Relaxed structures: Pd3SeSTe4

In Pd3SeSTe4, one Te atom in 12 (site 1 of 4) was replaced by Sb or Bi. All runs used one cell of 27 atoms, in which the atoms and the lattice relaxed.

Pd3SeSTe4 (Cm), relaxed in r2SCAN (VASP):
{"group": "Cm", "cell": {"a": 12.395, "b": 3.95, "c": 8.677, "beta": 95.86}, "sites": [["Pd", "2a", 0.1762, 0.5, 0.34], ["Pd", "2a", 0.3302, 0, 0.6629], ["Pd", "2a", 0.4901, 0.5, 0.9993], ["S", "2a", 0.1556, 0, 0.5106], ["Se", "2a", 0.0155, 0.5, 0.8162], ["Te", "2a", 0.197, 0, 0.1358], ["Te", "2a", 0.285, 0.5, 0.8592], ["Te", "2a", 0.3819, 0.5, 0.4722], ["Te", "2a", 0.4686, 0, 0.2039]]}

Pd3SeSTe4 (Cm), relaxed in PBEsol (VASP):
{"group": "Cm", "cell": {"a": 11.949, "b": 3.933, "c": 8.517, "beta": 93.4}, "sites": [["Pd", "2a", 0.1737, 0.5, 0.3449], ["Pd", "2a", 0.3293, 0, 0.6631], ["Pd", "2a", 0.4929, 0.5, 0.9946], ["S", "2a", 0.1492, 0, 0.5163], ["Se", "2a", 0.0216, 0.5, 0.8094], ["Te", "2a", 0.1998, 0, 0.1391], ["Te", "2a", 0.2832, 0.5, 0.8617], ["Te", "2a", 0.384, 0.5, 0.471], ["Te", "2a", 0.4665, 0, 0.2]]}

Pd3SeSTe4 (Cm), relaxed in vdW-DF2 (VASP):
{"group": "Cm", "cell": {"a": 12.811, "b": 4.085, "c": 9.373, "beta": 98.1}, "sites": [["Pd", "2a", 0.1772, 0.5, 0.3405], ["Pd", "2a", 0.3301, 0, 0.6616], ["Pd", "2a", 0.4891, 0.5, 0.9997], ["S", "2a", 0.1533, 0, 0.5034], ["Se", "2a", 0.0179, 0.5, 0.8243], ["Te", "2a", 0.1998, 0, 0.1472], ["Te", "2a", 0.2799, 0.5, 0.845], ["Te", "2a", 0.3874, 0.5, 0.4846], ["Te", "2a", 0.4654, 0, 0.1938]]}

Sb substituting for Te (site 1 of 4) in Pd3SeSTe4 (Cm), 1 in 12, relaxed in r2SCAN (VASP):
27
Lattice="6.1681 5.9352 -0.1565 -6.1681 5.9352 0.1565 -0.6112 0 8.6399" pbc="T T T"
Pd 0.105 3.955 0.016
Pd 0.105 7.915 0.016
Pd -6.07 5.935 0.175
Te 2.557 3.979 1.146
Te 2.557 7.891 1.146
Te -3.554 5.935 1.306
Se -0.322 1.969 1.611
Se -0.333 5.935 1.6
Se -0.322 9.901 1.611
Pd 1.875 5.935 2.873
Pd -4.263 3.965 3
Pd -4.263 7.905 3
S -2.18 4.006 4.233
S 3.94 5.935 4.18
S -2.18 7.865 4.233
Te 1.14 3.948 4.519
Te 1.14 7.923 4.519
Te -5.001 5.935 4.657
Pd 3.588 3.947 5.596
Pd 3.588 7.923 5.596
Pd -2.552 5.935 5.746
Te -0.143 1.96 6.901
Te -0.058 5.935 6.896
Te -0.143 9.911 6.901
Sb 3.21 5.935 7.331
Te -2.962 3.963 7.515
Te -2.962 7.907 7.515

Sb substituting for Te (site 1 of 4) in Pd3SeSTe4 (Cm), 1 in 12, relaxed in PBEsol (VASP):
27
Lattice="5.9318 5.9129 -0.0316 -5.9318 5.9129 0.0316 -0.4164 0 8.4997" pbc="T T T"
Pd 0.061 3.939 0.063
Pd -5.871 5.913 0.095
Pd 0.061 7.887 0.063
Te 2.516 3.962 1.169
Te -3.378 5.913 1.208
Te 2.516 7.863 1.169
Se -0.366 1.965 1.63
Se -0.376 5.913 1.63
Se -0.366 9.861 1.63
Pd -4.039 3.945 2.876
Pd 1.879 5.913 2.869
Pd -4.039 7.881 2.876
S -1.919 3.984 4.082
S 3.976 5.913 4.146
S -1.919 7.842 4.082
Te 1.148 3.937 4.481
Te -4.77 5.913 4.504
Te 1.148 7.889 4.481
Pd 3.608 3.927 5.529
Pd 3.608 7.899 5.529
Pd -2.31 5.913 5.564
Te 0.044 1.957 6.832
Te 0.103 5.913 6.843
Te 0.044 9.869 6.832
Sb 3.194 5.913 7.242
Te -2.742 3.945 7.301
Te -2.742 7.88 7.301

Sb substituting for Te (site 1 of 4) in Pd3SeSTe4 (Cm), 1 in 12, relaxed in vdW-DF2 (VASP):
27
Lattice="6.3208 6.1395 -0.2753 -6.3208 6.1395 0.2753 -0.7743 0 9.3674" pbc="T T T"
Pd 0.112 4.087 0.021
Pd 0.112 8.192 0.021
Pd -6.227 6.139 0.292
Te 2.657 4.112 1.342
Te 2.657 8.167 1.342
Te -3.59 6.139 1.61
Se -0.399 2.032 1.674
Se -0.428 6.139 1.67
Se -0.399 10.247 1.674
Pd 1.873 6.139 3.096
Pd -4.412 4.105 3.34
Pd -4.412 8.174 3.34
S 4.02 6.139 4.523
S -2.254 4.157 4.683
S -2.254 8.122 4.683
Te 1.023 4.081 4.759
Te 1.023 8.198 4.759
Te -5.278 6.139 5.027
Pd 3.575 4.087 5.985
Pd 3.575 8.192 5.985
Pd -2.722 6.139 6.248
Te -0.22 2.029 7.576
Te -0.123 6.139 7.59
Te -0.22 10.25 7.576
Sb 3.112 6.139 7.738
Te -3.205 4.099 8.063
Te -3.205 8.18 8.063

Bi substituting for Te (site 1 of 4) in Pd3SeSTe4 (Cm), 1 in 12, relaxed in r2SCAN (VASP):
27
Lattice="6.2248 5.9495 -0.1772 -6.2248 5.9495 0.1772 -0.6453 0 8.6485" pbc="T T T"
Pd 0.096 3.962 0.018
Pd 0.096 7.937 0.018
Pd -6.072 5.949 0.202
Te 2.545 3.992 1.157
Te 2.545 7.907 1.157
Te -3.55 5.949 1.319
Se -0.301 1.962 1.606
Se -0.348 5.949 1.605
Se -0.301 9.937 1.606
Pd 1.868 5.949 2.883
Pd -4.305 3.988 3.016
Pd -4.305 7.911 3.016
S -2.219 4.043 4.229
S 3.941 5.949 4.184
S -2.219 7.856 4.229
Te 1.156 3.948 4.516
Te 1.156 7.951 4.516
Te -5.058 5.949 4.675
Pd 3.612 3.924 5.556
Pd 3.612 7.975 5.556
Pd -2.605 5.949 5.757
Te -0.184 1.964 6.906
Te -0.117 5.949 6.904
Te -0.184 9.935 6.906
Bi 3.178 5.949 7.369
Te -3.003 3.975 7.526
Te -3.003 7.924 7.526

Bi substituting for Te (site 1 of 4) in Pd3SeSTe4 (Cm), 1 in 12, relaxed in PBEsol (VASP):
27
Lattice="5.96 5.928 -0.041 -5.96 5.928 0.041 -0.4325 0 8.5089" pbc="T T T"
Pd 0.052 3.945 0.066
Pd -5.848 5.928 0.117
Pd 0.052 7.911 0.066
Te 2.504 3.968 1.187
Te -3.358 5.928 1.223
Te 2.504 7.888 1.187
Se -0.354 1.961 1.628
Se -0.387 5.928 1.638
Se -0.354 9.895 1.628
Pd -4.062 3.967 2.89
Pd 1.878 5.928 2.881
Pd -4.062 7.889 2.89
S -1.935 4.025 4.072
S -1.935 7.831 4.072
S 3.988 5.928 4.15
Te 1.161 3.943 4.485
Te -4.811 5.928 4.52
Te 1.161 7.913 4.485
Pd 3.634 3.903 5.49
Pd 3.634 7.953 5.49
Pd -2.347 5.928 5.57
Te 0.029 1.962 6.841
Te 0.029 9.894 6.841
Te 0.047 5.928 6.851
Te -2.767 3.952 7.305
Bi 3.166 5.928 7.268
Te -2.767 7.904 7.305

Bi substituting for Te (site 1 of 4) in Pd3SeSTe4 (Cm), 1 in 12, relaxed in vdW-DF2 (VASP):
27
Lattice="6.4096 6.1652 -0.2788 -6.4096 6.1652 0.2788 -0.7881 0 9.2626" pbc="T T T"
Pd 0.098 4.1 0.019
Pd 0.098 8.231 0.019
Pd -6.262 6.165 0.313
Te 2.648 4.146 1.288
Te 2.648 8.185 1.288
Te -3.595 6.165 1.574
Se -0.357 2.03 1.677
Se -0.442 6.165 1.669
Se -0.357 10.3 1.677
Pd 1.89 6.165 3.063
Pd -4.462 4.13 3.299
Pd -4.462 8.2 3.299
S 4.056 6.165 4.469
S -2.311 4.191 4.603
S -2.311 8.139 4.603
Te 1.085 4.095 4.725
Te 1.085 8.236 4.725
Te -5.34 6.165 4.99
Pd 3.631 4.079 5.898
Pd 3.631 8.251 5.898
Pd -2.778 6.165 6.174
Te -0.259 2.028 7.468
Te -0.181 6.165 7.471
Te -0.259 10.302 7.468
Bi 3.108 6.165 7.758
Te -3.233 4.117 7.999
Te -3.233 8.213 7.999
